Relaxed structures: ZrAg

In ZrAg, one Ag atom in 16 was replaced by Pd or In. All runs used one cell of 32 atoms, in which the atoms and the lattice relaxed.

Pd substituting for Ag in ZrAg (P4/nmm), 1 in 16, relaxed in r2SCAN:
{"group": "I4mm", "cell": {"a": 9.834, "c": 13.178}, "sites": [["Ag", "2a", 0, 0, 0.6808], ["Ag", "4b", 0, 0.5, 0.1822], ["Ag", "8c", 0.2495, 0.2495, 0.6809], ["Ag", "8d", 0, 0.2494, 0.0689], ["Ag", "8d", 0, 0.2509, 0.5682], ["Pd", "2a", 0, 0, 0.1904], ["Zr", "2a", 0, 0, 0.4476], ["Zr", "2a", 0, 0, 0.9506], ["Zr", "4b", 0, 0.5, 0.4458], ["Zr", "8c", 0.2499, 0.2499, 0.4466], ["Zr", "8d", 0, 0.2458, 0.301], ["Zr", "8d", 0, 0.2492, 0.803]]}

Pd substituting for Ag in ZrAg (P4/nmm), 1 in 16, relaxed in PBEsol:
{"group": "I4mm", "cell": {"a": 9.737, "c": 13.02}, "sites": [["Ag", "2a", 0, 0, 0.6811], ["Ag", "4b", 0, 0.5, 0.1825], ["Ag", "8c", 0.2496, 0.2496, 0.6812], ["Ag", "8d", 0, 0.2496, 0.0686], ["Ag", "8d", 0, 0.2509, 0.5679], ["Pd", "2a", 0, 0, 0.19], ["Zr", "2a", 0, 0, 0.4474], ["Zr", "2a", 0, 0, 0.9507], ["Zr", "4b", 0, 0.5, 0.4458], ["Zr", "8c", 0.2499, 0.2499, 0.4466], ["Zr", "8d", 0, 0.2461, 0.3011], ["Zr", "8d", 0, 0.2492, 0.803]]}

In substituting for Ag in ZrAg (P4/nmm), 1 in 16, relaxed in r2SCAN:
{"group": "I4mm", "cell": {"a": 9.876, "c": 13.236}, "sites": [["Ag", "2a", 0, 0, 0.682], ["Ag", "4b", 0, 0.5, 0.1795], ["Ag", "8c", 0.2493, 0.2493, 0.6821], ["Ag", "8d", 0, 0.2475, 0.5681], ["Ag", "8d", 0, 0.25, 0.0684], ["In", "2a", 0, 0, 0.1814], ["Zr", "2a", 0, 0, 0.4428], ["Zr", "2a", 0, 0, 0.9428], ["Zr", "4b", 0, 0.5, 0.45], ["Zr", "8c", 0.2499, 0.2499, 0.9473], ["Zr", "8d", 0, 0.2507, 0.8026], ["Zr", "8d", 0, 0.2578, 0.3045]]}

In substituting for Ag in ZrAg (P4/nmm), 1 in 16, relaxed in PBEsol:
{"group": "I4mm", "cell": {"a": 9.781, "c": 13.069}, "sites": [["Ag", "2a", 0, 0, 0.682], ["Ag", "4b", 0, 0.5, 0.1798], ["Ag", "8c", 0.2494, 0.2494, 0.6823], ["Ag", "8d", 0, 0.2478, 0.5679], ["Ag", "8d", 0, 0.25, 0.0682], ["In", "2a", 0, 0, 0.1814], ["Zr", "2a", 0, 0, 0.4434], ["Zr", "2a", 0, 0, 0.9426], ["Zr", "4b", 0, 0.5, 0.4499], ["Zr", "8c", 0.2498, 0.2498, 0.9474], ["Zr", "8d", 0, 0.2507, 0.8024], ["Zr", "8d", 0, 0.2575, 0.3046]]}
